Relaxed structures: YRh2PtB

In YRh2PtB, every Y atom was replaced by La, Dy, Er or Lu. Each began in the structure of YRh2PtB, and the atoms and the lattice relaxed within its symmetry.

YRh2PtB (P4/mmm), relaxed in PBEsol (our DFT code):
{"group": "P4/mmm", "cell": {"a": 4.189, "c": 4.173}, "sites": [["B", "1d", 0.5, 0.5, 0.5], ["Pt", "1c", 0.5, 0.5, 0], ["Rh", "2e", 0, 0.5, 0.5], ["Y", "1a", 0, 0, 0]]}

YRh2PtB (P4/mmm), relaxed in PBEsol+U (VASP):
{"group": "P4/mmm", "cell": {"a": 4.187, "c": 4.174}, "sites": [["B", "1d", 0.5, 0.5, 0.5], ["Pt", "1c", 0.5, 0.5, 0], ["Rh", "2e", 0, 0.5, 0.5], ["Y", "1a", 0, 0, 0]]}

YRh2PtB (P4/mmm), relaxed in r2SCAN-L (VASP):
{"group": "P4/mmm", "cell": {"a": 4.238, "c": 4.219}, "sites": [["B", "1d", 0.5, 0.5, 0.5], ["Pt", "1c", 0.5, 0.5, 0], ["Rh", "2e", 0, 0.5, 0.5], ["Y", "1a", 0, 0, 0]]}

YRh2PtB (P4/mmm), relaxed in HSE06 (our DFT code):
{"group": "P4/mmm", "cell": {"a": 4.203, "c": 4.177}, "sites": [["B", "1d", 0.5, 0.5, 0.5], ["Pt", "1c", 0.5, 0.5, 0], ["Rh", "2e", 0, 0.5, 0.5], ["Y", "1a", 0, 0, 0]]}

YRh2PtB (P4/mmm), relaxed in AM05 (SIESTA):
{"group": "P4/mmm", "cell": {"a": 4.189, "c": 4.172}, "sites": [["B", "1d", 0.5, 0.5, 0.5], ["Pt", "1c", 0.5, 0.5, 0], ["Rh", "2e", 0, 0.5, 0.5], ["Y", "1a", 0, 0, 0]]}

LaRh2PtB (P4/mmm), relaxed in PBEsol (our DFT code):
{"group": "P4/mmm", "cell": {"a": 4.28, "c": 4.23}, "sites": [["B", "1d", 0.5, 0.5, 0.5], ["La", "1a", 0, 0, 0], ["Pt", "1c", 0.5, 0.5, 0], ["Rh", "2e", 0, 0.5, 0.5]]}

LaRh2PtB (P4/mmm), relaxed in PBEsol+U (VASP):
{"group": "P4/mmm", "cell": {"a": 4.278, "c": 4.231}, "sites": [["B", "1d", 0.5, 0.5, 0.5], ["La", "1a", 0, 0, 0], ["Pt", "1c", 0.5, 0.5, 0], ["Rh", "2e", 0, 0.5, 0.5]]}

LaRh2PtB (P4/mmm), relaxed in r2SCAN-L (VASP):
{"group": "P4/mmm", "cell": {"a": 4.34, "c": 4.284}, "sites": [["B", "1d", 0.5, 0.5, 0.5], ["La", "1a", 0, 0, 0], ["Pt", "1c", 0.5, 0.5, 0], ["Rh", "2e", 0, 0.5, 0.5]]}

LaRh2PtB (P4/mmm), relaxed in HSE06 (our DFT code):
{"group": "P4/mmm", "cell": {"a": 4.298, "c": 4.243}, "sites": [["B", "1d", 0.5, 0.5, 0.5], ["La", "1a", 0, 0, 0], ["Pt", "1c", 0.5, 0.5, 0], ["Rh", "2e", 0, 0.5, 0.5]]}

DyRh2PtB (P4/mmm), spin-polarized, relaxed in PBEsol+U (VASP):
{"group": "P4/mmm", "cell": {"a": 4.187, "c": 4.175}, "sites": [["B", "1d", 0.5, 0.5, 0.5], ["Dy", "1a", 0, 0, 0], ["Pt", "1c", 0.5, 0.5, 0], ["Rh", "2e", 0, 0.5, 0.5]]}

DyRh2PtB (P4/mmm), spin-polarized, relaxed in r2SCAN (VASP):
{"group": "P4/mmm", "cell": {"a": 4.218, "c": 4.205}, "sites": [["B", "1d", 0.5, 0.5, 0.5], ["Dy", "1a", 0, 0, 0], ["Pt", "1c", 0.5, 0.5, 0], ["Rh", "2e", 0, 0.5, 0.5]]}

DyRh2PtB (P4/mmm), spin-polarized, relaxed in HSE06 (our DFT code):
{"group": "P4/mmm", "cell": {"a": 4.207, "c": 4.18}, "sites": [["B", "1d", 0.5, 0.5, 0.5], ["Dy", "1a", 0, 0, 0], ["Pt", "1c", 0.5, 0.5, 0], ["Rh", "2e", 0, 0.5, 0.5]]}

ErRh2PtB (P4/mmm), spin-polarized, relaxed in r2SCAN (VASP):
{"group": "P4/mmm", "cell": {"a": 4.206, "c": 4.193}, "sites": [["B", "1d", 0.5, 0.5, 0.5], ["Er", "1a", 0, 0, 0], ["Pt", "1c", 0.5, 0.5, 0], ["Rh", "2e", 0, 0.5, 0.5]]}

ErRh2PtB (P4/mmm), spin-polarized, relaxed in HSE06 (our DFT code):
{"group": "P4/mmm", "cell": {"a": 4.193, "c": 4.17}, "sites": [["B", "1d", 0.5, 0.5, 0.5], ["Er", "1a", 0, 0, 0], ["Pt", "1c", 0.5, 0.5, 0], ["Rh", "2e", 0, 0.5, 0.5]]}

LuRh2PtB (P4/mmm), relaxed in PBEsol (our DFT code):
{"group": "P4/mmm", "cell": {"a": 4.156, "c": 4.151}, "sites": [["B", "1d", 0.5, 0.5, 0.5], ["Lu", "1a", 0, 0, 0], ["Pt", "1c", 0.5, 0.5, 0], ["Rh", "2e", 0, 0.5, 0.5]]}

LuRh2PtB (P4/mmm), relaxed in PBEsol+U (VASP):
{"group": "P4/mmm", "cell": {"a": 4.157, "c": 4.154}, "sites": [["B", "1d", 0.5, 0.5, 0.5], ["Lu", "1a", 0, 0, 0], ["Pt", "1c", 0.5, 0.5, 0], ["Rh", "2e", 0, 0.5, 0.5]]}

LuRh2PtB (P4/mmm), relaxed in r2SCAN-L (VASP):
{"group": "P4/mmm", "cell": {"a": 4.206, "c": 4.199}, "sites": [["B", "1d", 0.5, 0.5, 0.5], ["Lu", "1a", 0, 0, 0], ["Pt", "1c", 0.5, 0.5, 0], ["Rh", "2e", 0, 0.5, 0.5]]}

LuRh2PtB (P4/mmm), relaxed in HSE06 (our DFT code):
{"group": "P4/mmm", "cell": {"a": 4.174, "c": 4.16}, "sites": [["B", "1d", 0.5, 0.5, 0.5], ["Lu", "1a", 0, 0, 0], ["Pt", "1c", 0.5, 0.5, 0], ["Rh", "2e", 0, 0.5, 0.5]]}

LuRh2PtB (P4/mmm), relaxed in AM05 (SIESTA):
{"group": "P4/mmm", "cell": {"a": 4.156, "c": 4.15}, "sites": [["B", "1d", 0.5, 0.5, 0.5], ["Lu", "1a", 0, 0, 0], ["Pt", "1c", 0.5, 0.5, 0], ["Rh", "2e", 0, 0.5, 0.5]]}

LaRh2PtB (P4/mmm), held on the lattice of YRh2PtB, relaxed in PBEsol (our DFT code):
{"group": "P4/mmm", "cell": {"a": 4.189, "c": 4.173}, "sites": [["B", "1d", 0.5, 0.5, 0.5], ["La", "1a", 0, 0, 0], ["Pt", "1c", 0.5, 0.5, 0], ["Rh", "2e", 0, 0.5, 0.5]]}

LaRh2PtB (P4/mmm), held on the lattice of YRh2PtB, relaxed in PBEsol+U (VASP):
{"group": "P4/mmm", "cell": {"a": 4.187, "c": 4.174}, "sites": [["B", "1d", 0.5, 0.5, 0.5], ["La", "1a", 0, 0, 0], ["Pt", "1c", 0.5, 0.5, 0], ["Rh", "2e", 0, 0.5, 0.5]]}

LaRh2PtB (P4/mmm), held on the lattice of YRh2PtB, relaxed in r2SCAN-L (VASP):
{"group": "P4/mmm", "cell": {"a": 4.238, "c": 4.22}, "sites": [["B", "1d", 0.5, 0.5, 0.5], ["La", "1a", 0, 0, 0], ["Pt", "1c", 0.5, 0.5, 0], ["Rh", "2e", 0, 0.5, 0.5]]}

LaRh2PtB (P4/mmm), held on the lattice of YRh2PtB, relaxed in r2SCAN (VASP):
{"group": "P4/mmm", "cell": {"a": 4.219, "c": 4.197}, "sites": [["B", "1d", 0.5, 0.5, 0.5], ["La", "1a", 0, 0, 0], ["Pt", "1c", 0.5, 0.5, 0], ["Rh", "2e", 0, 0.5, 0.5]]}

LaRh2PtB (P4/mmm), held on the lattice of YRh2PtB, relaxed in HSE06 (our DFT code):
{"group": "P4/mmm", "cell": {"a": 4.203, "c": 4.177}, "sites": [["B", "1d", 0.5, 0.5, 0.5], ["La", "1a", 0, 0, 0], ["Pt", "1c", 0.5, 0.5, 0], ["Rh", "2e", 0, 0.5, 0.5]]}
